Crystal record: VHf2Se6 (P-31m)

This crystal was built from VSn2Se6 (P-31m; itself made from SnSe2 by substitution) by replacing Sn by Hf.

Our DFT code relaxed the cell in r2SCAN+rVV10, with our DFT code's soft PAW datasets, plane waves to 500 eV, Gaussian smearing of 0.1 eV. A copy was also relaxed with rVV10 (our DFT code) and BEEF-vdW (VASP).

Computing times, on virtual CPUs of a shared AMD EPYC server
Method | k-points | One run
r2SCAN+rVV10 (our DFT code) | 6×6×6 | 86 s on 2 CPUs
r2SCAN+rVV10 (VASP) | 6×6×6 | not given
rVV10 (our DFT code) | 6×6×6 | 79 s on 1 CPU
BEEF-vdW (VASP) | 6×6×6 | not given
r2SCAN+rVV10+SOC (VASP) | 6×6×6 | not given
r2SCAN (VASP) | 6×6×6 | not given
PBEsol+DMFT (w2dynamics) | 6×6×6 | not given
One run is the wall time to compute the 9-atom cell from scratch, at fixed geometry with those k-points, plus any analysis of its bands, orbitals and charges, which differs between methods. DMFT's k-points and times are for primitive cells, which can have fewer atoms, and one run covers its bands and all the iterations of its loop.

r2SCAN+rVV10 tends to overstate a metal's moments. BEEF-vdW is a GGA with nonlocal correlation for dispersion forces, fitted with surface chemistry in mind. The density of states is a broadened average over interpolated bands, and can be 20% or more from the value at the Fermi level itself. Bulk VHf2Se6 was computed with parallel spins. At its relaxed geometry under rVV10, the lower of two antiparallel starts ends about 40 meV per magnetic atom higher, and no other order was tried.

The crystal is trigonal (P-31m). Its primitive cell in extended XYZ format, in Å:
9
Lattice="6.3361 0 0 -3.168 5.4872 0 0 0 6.129" pbc="T T T"
V 0 0 0
Se 1.021 1.768 4.58
Se -1.021 1.768 1.549
Se -2.147 3.719 4.58
Se 2.147 3.719 1.549
Se 4.294 0 4.58
Se 2.042 0 1.549
Hf 3.168 1.829 0
Hf 0 3.658 0

Property | r2SCAN+rVV10 | rVV10 | BEEF-vdW
Formation energy (eV/atom) | −1.270 | −1.022 | −1.059
Spin moment per atom (μB) | 0.13 | 0.13 | 0.12
Volume per atom (Å³) | 23.68 | 24.12 | 25.80
Bulk modulus (GPa) | n/a | 38 | n/a
Density of states at E_F (states/eV per atom) | 0.35 | 0.54 | 0.52
Shear modulus (GPa) | n/a | 21 | n/a
Highest phonon at Γ (cm⁻¹) | n/a | 229 | n/a

It has no band gap in r2SCAN+rVV10, and the states at the Fermi level are mainly Se p and V d. The hybrid HSE06 in the program VASP has no result, as it failed a test of convergence. Dynamical mean-field theory (PBEsol+DMFT in w2dynamics; U = 4.9 eV and J = 0.64 eV on V d; a static U of 3 eV on Se p) describes the paramagnet at 600 K. Such results depend on U and J, and some true Mott insulators stay metals. The paramagnet is a metal whose quasiparticles are damped, so its mass enhancement is rough. It has a mass enhancement of 2.2 and unscreened d moments of up to 1.4 μB.

At 0 K, rVV10 finds no imaginary vibration at the zone centre.